Relaxed structures: Mg6SnZnSe8

Biaxial strain was applied to Mg6SnZnSe8 in the (001) plane. Positive strain is tensile. Indices refer to the conventional cell of the ordered crystal (C2/m). The atoms and the rest of the lattice relaxed, so that the only stress is the imposed one.

Mg6SnZnSe8 (C2/m), relaxed in PBE (VASP):
{"group": "C2/m", "cell": {"a": 13.655, "b": 7.877, "c": 6.828, "beta": 109.49}, "sites": [["Mg", "4e", 0.25, 0.25, 0], ["Mg", "4h", 0, 0.2481, 0.5], ["Mg", "4i", 0.2478, 0.5, 0.4838], ["Se", "4i", 0.1228, 0, 0.7583], ["Se", "4i", 0.1299, 0.5, 0.7366], ["Se", "8j", 0.1285, 0.2352, 0.2591], ["Sn", "2b", 0, 0.5, 0], ["Zn", "2a", 0, 0, 0]]}

Mg6SnZnSe8 (C2/m), -1% biaxial strain in the (001) plane, relaxed in PBE (VASP):
{"group": "C2/m", "cell": {"a": 13.518, "b": 7.798, "c": 6.862, "beta": 109.18}, "sites": [["Mg", "4e", 0.25, 0.25, 0], ["Mg", "4h", 0, 0.2487, 0.5], ["Mg", "4i", 0.2475, 0.5, 0.4826], ["Se", "4i", 0.1228, 0, 0.7588], ["Se", "4i", 0.13, 0.5, 0.7365], ["Se", "8j", 0.1286, 0.2352, 0.2595], ["Sn", "2b", 0, 0.5, 0], ["Zn", "2a", 0, 0, 0]]}

Mg6SnZnSe8 (C2/m), -2% biaxial strain in the (001) plane, relaxed in PBE (VASP):
{"group": "C2/m", "cell": {"a": 13.382, "b": 7.719, "c": 6.897, "beta": 108.88}, "sites": [["Mg", "4e", 0.25, 0.25, 0], ["Mg", "4h", 0, 0.2492, 0.5], ["Mg", "4i", 0.2473, 0.5, 0.4815], ["Se", "4i", 0.1228, 0, 0.7593], ["Se", "4i", 0.1301, 0.5, 0.7364], ["Se", "8j", 0.1286, 0.2352, 0.2598], ["Sn", "2b", 0, 0.5, 0], ["Zn", "2a", 0, 0, 0]]}

Mg6SnZnSe8 (C2/m), -3% biaxial strain in the (001) plane, relaxed in PBE (VASP):
{"group": "C2/m", "cell": {"a": 13.245, "b": 7.64, "c": 6.931, "beta": 108.59}, "sites": [["Mg", "4e", 0.25, 0.25, 0], ["Mg", "4h", 0, 0.2496, 0.5], ["Mg", "4i", 0.2472, 0.5, 0.4805], ["Se", "4i", 0.1228, 0, 0.7598], ["Se", "4i", 0.1301, 0.5, 0.7362], ["Se", "8j", 0.1285, 0.2352, 0.2601], ["Sn", "2b", 0, 0.5, 0], ["Zn", "2a", 0, 0, 0]]}

Mg6SnZnSe8 (C2/m), -3% biaxial strain in the (001) plane, other dimensions held, relaxed in PBE (VASP):
{"group": "C2/m", "cell": {"a": 13.245, "b": 7.64, "c": 6.806, "beta": 108.94}, "sites": [["Mg", "4e", 0.25, 0.25, 0], ["Mg", "4h", 0, 0.2491, 0.5], ["Mg", "4i", 0.247, 0.5, 0.4794], ["Se", "4i", 0.1228, 0, 0.7585], ["Se", "4i", 0.1303, 0.5, 0.736], ["Se", "8j", 0.1286, 0.2345, 0.2596], ["Sn", "2b", 0, 0.5, 0], ["Zn", "2a", 0, 0, 0]]}
